Tetragonal BaSrRuSnO6 from first principles

This crystal was built from Sr2RuSnO6 (I4/m; itself made from SrRuO3 by substitution) by replacing 50% of the Sr by Ba in an ordered pattern.

PBE: plane-wave DFT (VASP), gave the structure
SevenNet-0: machine-learned potential, relaxed for itself
r2SCAN: meta-GGA DFT (our DFT code), at the PBE geometry

Computing times, on virtual CPUs of a shared Intel Xeon (Granite Rapids) server
Method | k-points | One run
PBE (VASP) | 7×7×7 | not given
r2SCAN (our DFT code) | 7×7×7 | 4.1 min on 4 CPUs
HSE06 (our DFT code) | 4×4×4 | 97 s on 6 CPUs
SevenNet-0 | n/a | under 1 s on 1 CPU
One run is the wall time to compute the 10-atom cell from scratch, at fixed geometry with those k-points, plus any analysis of its bands, orbitals and charges, which differs between methods.

The spins were started parallel, and another order may lie lower.

The crystal is tetragonal (I-4). Its primitive cell in JSON:
{"lattice_angstrom": [[-2.8788, 4.1275, -2.8788], [2.8788, 4.1275, 2.8788], [2.8788, -4.1275, -2.8788]], "species": ["O", "O", "O", "O", "O", "O", "Ba", "Sr", "Ru", "Sn"], "fractional": [[0.2843, 0.7794, 0.0865], [0.8023, 0.7157, 0.4951], [0.2206, 0.3071, 0.5049], [0.6929, 0.1977, 0.9135], [0.2579, 0.2579, 0.0], [0.7422, 0.7422, 0.0], [0.75, 0.25, 0.5], [0.25, 0.75, 0.5], [0.5, 0.5, 0.0], [0.0, 0.0, 0.0]]}

At 0 K, SevenNet-0 finds it unstable, with imaginary vibration at the zone centre (down to 47i cm⁻¹).

Property | Method and value
Band gap (eV) | PBE gives 0.00, r2SCAN gives 0.21
Formation energy (eV/atom) | PBE gives −1.926, SevenNet-0 gives −1.959
Spin moment per atom (μB) | PBE gives 0.20, r2SCAN gives 0.20
Volume per atom (Å³) | PBE gives 13.68, SevenNet-0 gives 13.78

It has no band gap in PBE, and the states at the Fermi level are mainly Ru d and O p. LDA in our DFT code disagrees on the volume per atom, giving 12.64 Å³.